Relaxed structures: LaGaO3

In LaGaO3, one Ga atom in 8 was replaced by Ru, W or Ir. All runs used one cell of 40 atoms, in which the atoms and the lattice relaxed.

LaGaO3 (R-3c), relaxed in r2SCAN+D3(BJ):
{"group": "R-3c", "cell": {"a": 5.514, "c": 13.307}, "sites": [["Ga", "6b", 0, 0, 0], ["La", "6a", 0, 0, 0.25], ["O", "18e", 0, 0.4397, 0.25]]}

Ru substituting for Ga in LaGaO3 (R-3c), 1 in 8, spin-polarized, relaxed in r2SCAN:
{"group": "R-3", "cell": {"a": 11.118, "c": 13.318}, "sites": [["Ga", "3b", 0, 0, 0.5], ["Ga", "9d", 0, 0.5, 0.5], ["Ga", "9e", 0, 0.5, 0], ["La", "6c", 0, 0, 0.244], ["La", "18f", 0.006, 0.5042, 0.2516], ["O", "18f", 0.0043, 0.2199, 0.2451], ["O", "18f", 0.0047, 0.2831, 0.745], ["O", "18f", 0.0462, 0.1723, 0.9169], ["O", "18f", 0.0592, 0.8919, 0.417], ["Ru", "3a", 0, 0, 0]]}

Ru substituting for Ga in LaGaO3 (R-3c), 1 in 8, spin-polarized, relaxed in PBEsol:
{"group": "R-3", "cell": {"a": 11.096, "c": 13.222}, "sites": [["Ga", "3b", 0, 0, 0.5], ["Ga", "9d", 0, 0.5, 0.5], ["Ga", "9e", 0, 0.5, 0], ["La", "6c", 0, 0, 0.242], ["La", "18f", 0.0066, 0.5046, 0.2519], ["O", "18f", 0.0041, 0.2181, 0.2449], ["O", "18f", 0.0049, 0.2849, 0.745], ["O", "18f", 0.0439, 0.1717, 0.9177], ["O", "18f", 0.0576, 0.8899, 0.4172], ["Ru", "3a", 0, 0, 0]]}

Ru substituting for Ga in LaGaO3 (R-3c), 1 in 8, spin-polarized, relaxed in r2SCAN+D3(BJ):
{"group": "R-3", "cell": {"a": 11.085, "c": 13.275}, "sites": [["Ga", "3b", 0, 0, 0.5], ["Ga", "9d", 0, 0.5, 0.5], ["Ga", "9e", 0, 0.5, 0], ["La", "6c", 0, 0, 0.2441], ["La", "18f", 0.0061, 0.5042, 0.2515], ["O", "18f", 0.0044, 0.2204, 0.245], ["O", "18f", 0.0047, 0.2827, 0.745], ["O", "18f", 0.0464, 0.1724, 0.9169], ["O", "18f", 0.0597, 0.8925, 0.417], ["Ru", "3a", 0, 0, 0]]}

W substituting for Ga in LaGaO3 (R-3c), 1 in 8, spin-polarized, relaxed in r2SCAN:
{"group": "R-3", "cell": {"a": 11.141, "c": 13.37}, "sites": [["Ga", "3b", 0, 0, 0.5], ["Ga", "9d", 0, 0.5, 0.5], ["Ga", "9e", 0, 0.5, 0], ["La", "6c", 0, 0, 0.2482], ["La", "18f", 0.0071, 0.5048, 0.2511], ["O", "18f", 0.006, 0.2844, 0.743], ["O", "18f", 0.0063, 0.2201, 0.2437], ["O", "18f", 0.0458, 0.1747, 0.916], ["O", "18f", 0.0607, 0.8939, 0.417], ["W", "3a", 0, 0, 0]]}

W substituting for Ga in LaGaO3 (R-3c), 1 in 8, spin-polarized, relaxed in PBEsol:
{"group": "R-3", "cell": {"a": 11.116, "c": 13.279}, "sites": [["Ga", "3b", 0, 0, 0.5], ["Ga", "9d", 0, 0.5, 0.5], ["Ga", "9e", 0, 0.5, 0], ["La", "6c", 0, 0, 0.2476], ["La", "18f", 0.0071, 0.5049, 0.2513], ["O", "18f", 0.0062, 0.2184, 0.2434], ["O", "18f", 0.0062, 0.2861, 0.743], ["O", "18f", 0.044, 0.1738, 0.9169], ["O", "18f", 0.059, 0.892, 0.417], ["W", "3a", 0, 0, 0]]}

W substituting for Ga in LaGaO3 (R-3c), 1 in 8, spin-polarized, relaxed in r2SCAN+D3(BJ):
{"group": "R-3", "cell": {"a": 11.109, "c": 13.327}, "sites": [["Ga", "3b", 0, 0, 0.5], ["Ga", "9d", 0, 0.5, 0.5], ["Ga", "9e", 0, 0.5, 0], ["La", "6c", 0, 0, 0.248], ["La", "18f", 0.0073, 0.505, 0.2511], ["O", "18f", 0.0062, 0.2841, 0.7428], ["O", "18f", 0.0065, 0.2206, 0.2435], ["O", "18f", 0.0458, 0.1747, 0.9159], ["O", "18f", 0.0615, 0.8947, 0.417], ["W", "3a", 0, 0, 0]]}

Ir substituting for Ga in LaGaO3 (R-3c), 1 in 8, relaxed in r2SCAN:
{"group": "R-3", "cell": {"a": 11.121, "c": 13.326}, "sites": [["Ga", "3b", 0, 0, 0.5], ["Ga", "9d", 0, 0.5, 0.5], ["Ga", "9e", 0, 0.5, 0], ["Ir", "3a", 0, 0, 0], ["La", "6c", 0, 0, 0.2445], ["La", "18f", 0.0066, 0.5051, 0.2517], ["O", "18f", 0.0045, 0.2201, 0.2447], ["O", "18f", 0.0054, 0.2832, 0.7445], ["O", "18f", 0.044, 0.1724, 0.9164], ["O", "18f", 0.06, 0.8927, 0.417]]}

Ir substituting for Ga in LaGaO3 (R-3c), 1 in 8, relaxed in PBEsol:
{"group": "R-3", "cell": {"a": 11.103, "c": 13.228}, "sites": [["Ga", "3b", 0, 0, 0.5], ["Ga", "9d", 0, 0.5, 0.5], ["Ga", "9e", 0, 0.5, 0], ["Ir", "3a", 0, 0, 0], ["La", "6c", 0, 0, 0.243], ["La", "18f", 0.007, 0.5055, 0.2519], ["O", "18f", 0.0043, 0.2181, 0.2446], ["O", "18f", 0.0053, 0.2847, 0.7446], ["O", "18f", 0.0419, 0.1721, 0.9174], ["O", "18f", 0.0581, 0.8906, 0.4171]]}

Ir substituting for Ga in LaGaO3 (R-3c), 1 in 8, relaxed in r2SCAN+D3(BJ):
{"group": "R-3", "cell": {"a": 11.089, "c": 13.283}, "sites": [["Ga", "3b", 0, 0, 0.5], ["Ga", "9d", 0, 0.5, 0.5], ["Ga", "9e", 0, 0.5, 0], ["Ir", "3a", 0, 0, 0], ["La", "6c", 0, 0, 0.2445], ["La", "18f", 0.0067, 0.5052, 0.2516], ["O", "18f", 0.0047, 0.2206, 0.2445], ["O", "18f", 0.0054, 0.2828, 0.7444], ["O", "18f", 0.0442, 0.1726, 0.9164], ["O", "18f", 0.0606, 0.8933, 0.4169]]}
